Ge3AsO4F3 (P1)

Ge3AsO4F3 was modelled from Ge3PO4F3 (P1) by replacing P by As.

How was it computed?
Structure relaxed by PBEsol in the program VASP. Also run on that structure: G0W0@HSE06 (VASP) and r2SCAN (GPAW).

Computing times, on virtual CPUs of a shared AMD EPYC server
Method | k-points | One run
PBEsol (VASP) | 6×4×4 | not given
r2SCAN (GPAW) | 6×4×4 | 8.1 min on 6 CPUs
HSE06 (VASP) | 4×3×3 | not given
G0W0@HSE06 (VASP) | 4×2×2 | not given
evGW@r2SCAN (VASP) | 4×2×2 | not given
One run is the wall time to compute the 11-atom cell from scratch, at fixed geometry with those k-points, plus any analysis of its bands, orbitals and charges, which differs between methods. Semilocal runs correct the energies, forces and stresses of HSE06 (VASP) for a coarse k-mesh, and a single run's time leaves them out.

The G0W0@HSE06 gap is rough, as its basis and k-mesh aren't fully converged.

What does the calculation predict?
Band gap (eV): PBEsol gives 3.50, G0W0@HSE06 gives 6.61, r2SCAN gives 4.07
Formation energy (eV/atom): PBEsol gives −1.579
Volume per atom (Å³): PBEsol gives 17.48
Harmonic-mean hole mass (m_e): PBEsol gives 2.14

In PBEsol the gap is indirect; the valence edge is mainly Ge s, O p and F p; the conduction edge is mainly Ge p, O p and As s. evGW@r2SCAN tends to overestimate gaps. The self-consistent evGW@r2SCAN in the program VASP gives a band gap of 7.06 eV. The machine-learned potential SevenNet-l3i5+D3(BJ) has no result, as it relaxes the crystal to another structure.

Where are the atoms?
The crystal is triclinic (P1). Its primitive cell in POSCAR format:
Ge3AsO4F3
1.0
4.6596 -0.1728 0.0285
-1.7794 6.6413 0.1195
-1.6885 -2.8709 6.2056
O F As Ge
4 3 1 3
Direct
0.051 0.958 0.6041
0.4097 0.7916 0.4022
0.6069 0.9869 0.8565
0.6135 0.2598 0.6192
0.1924 0.4282 0.9483
0.8316 0.9407 0.2056
0.9021 0.6927 0.8544
0.4442 0.007 0.6244
0.0279 0.0172 0.9925
0.0489 0.4601 0.7017
0.7378 0.7138 0.323

As has 4 O at 1.70 to 1.73 Å.